Monoclinic C4H9As7 from first principles

This crystal was built from C4H9N7 (P21/m) by replacing N by As.

Structure relaxed by rVV10 in our DFT code. Also run on that structure: r2SCAN+D3(BJ) (VASP).

Computing times, on virtual CPUs of a shared AMD EPYC server
Method | k-points | One run
rVV10 (our DFT code) | 4×4×4 | 1.9 min on 2 CPUs
r2SCAN+D3(BJ) (VASP) | 4×4×4 | not given
mTASK (VASP) | 4×4×4 | not given
HSE06+D3(BJ) (our DFT code) | 4×4×4 | 1.7 min on 12 CPUs
One run is the wall time to compute the 40-atom cell from scratch, at fixed geometry with those k-points, plus any analysis of its bands, orbitals and charges, which differs between methods.

An atom moved by 2.7 Å as the cell relaxed, so its bonds may not be those that it was built with. The cell's proportions changed by 82% as it relaxed. A machine-learned potential finds that this structure, once disturbed, distorts and gains at least 52 meV per atom. The formation energy's elemental references include diamond-cubic C. The density of states is a broadened average over interpolated bands, and can be 20% or more from the value at the Fermi level itself.

The crystal is monoclinic, P21/m (No. 11), with a = 9.565 Å, b = 5.878 Å, c = 11.225 Å, β = 92.9°. Its sites are H 2e (0.086, 3/4, 0.2273), 2e (0.057, 1/4, 0.1219), 2e (0.542, 1/4, 0.0353), 4f (0.658, 0.034, 0.2041), 4f (0.823, 0.032, 0.1265), 2e (0.297, 3/4, 0.3109), 2e (0.453, 1/4, 0.5791); C 2e (0.280, 3/4, 0.0795), 2e (0.657, 1/4, 0.0384), 4f (0.726, 0.122, 0.1442); As 2e (0.099, 1/4, 0.5872), 2e (0.065, 3/4, 0.5924), 2e (0.111, 1/4, 0.2530), 2e (0.359, 1/4, 0.2807), 2e (0.323, 1/4, 0.4940), 2e (0.407, 3/4, 0.2164), 2e (0.086, 3/4, 0.0900).

Method | Formation energy (eV/atom) | Volume per atom (Å³) | Density of states within 0.4 eV of E_F (states/eV per atom)
rVV10 | 0.252 | 15.76 | 0.15
r2SCAN+D3(BJ) | n/a | n/a | 0.10

It has no band gap in rVV10, and the states at the Fermi level are mainly As p. The hybrid HSE06+D3(BJ) in our DFT code disagrees on the volume per atom, giving 14.49 Å³.

In rVV10 it is unstable against its elements.